Relaxed structures: InS

A second layer was laid on a sheet of InS, in different stackings. The atoms and the in-plane lattice relaxed, and the threefold axis kept the layers from sliding.

A sheet of InS, two layers, turned 180°, S over a hollow, relaxed in PBE+D3(BJ) (GPAW):
8
Lattice="3.8641 0 0 -1.9321 3.3464 0 0 0 26.3775" pbc="T T F"
S 0 0 6.592
In 0 2.231 7.788
In 0 2.231 10.577
S 0 0 11.767
S 1.932 1.115 14.61
In 0 2.231 15.8
In 0 2.231 18.589
S 1.932 1.115 19.785
